Relaxed structures: Ba3Tm2O5Cl2

In Ba3Tm2O5Cl2, one Cl atom in 4 was replaced by S or Br. All runs used one cell of 24 atoms, in which the atoms and the lattice relaxed.

Ba3Tm2O5Cl2 (I4/mmm), spin-polarized, relaxed in PBEsol:
{"group": "I4/mmm", "cell": {"a": 4.335, "c": 24.617}, "sites": [["Ba", "2a", 0, 0, 0], ["Ba", "4e", 0, 0, 0.162], ["Cl", "4e", 0, 0, 0.2947], ["O", "2b", 0, 0, 0.5], ["O", "8g", 0, 0.5, 0.0962], ["Tm", "4e", 0, 0, 0.4148]]}

Ba3Tm2O5Cl2 (I4/mmm), spin-polarized, relaxed in r2SCAN:
{"group": "I4/mmm", "cell": {"a": 4.375, "c": 24.838}, "sites": [["Ba", "2a", 0, 0, 0], ["Ba", "4e", 0, 0, 0.1611], ["Cl", "4e", 0, 0, 0.2952], ["O", "2b", 0, 0, 0.5], ["O", "8g", 0, 0.5, 0.0951], ["Tm", "4e", 0, 0, 0.4155]]}

Br substituting for Cl in Ba3Tm2O5Cl2 (I4/mmm), 1 in 4, spin-polarized, relaxed in PBEsol:
24
Lattice="-4.3402 4.3402 0 -4.3406 -4.3406 0 -2.1703 -2.1703 12.4283" pbc="T T T"
O -6.511 -2.171 0.005
O -2.17 -2.17 0.013
Ba -4.34 0 0.072
Tm -6.511 -2.171 2.105
Tm -2.17 -2.17 2.111
O -4.341 -2.16 2.365
O -6.5 -0.001 2.365
O -2.18 0 2.365
O -4.34 2.16 2.365
Ba -4.341 -4.341 3.954
Ba -4.34 0 4.026
Cl -6.511 -2.171 5.062
Cl -2.17 -2.17 5.061
Br -4.341 -4.341 7.242
Cl -4.34 0 7.359
Ba -2.17 -2.17 8.441
Ba -6.511 -2.171 8.461
O -6.509 -4.348 10.064
O -8.689 -2.169 10.064
O -4.333 -2.172 10.064
O -6.512 0.007 10.064
Tm -4.341 -4.341 10.349
Tm -4.34 0 10.335
Ba -2.17 -2.17 12.401
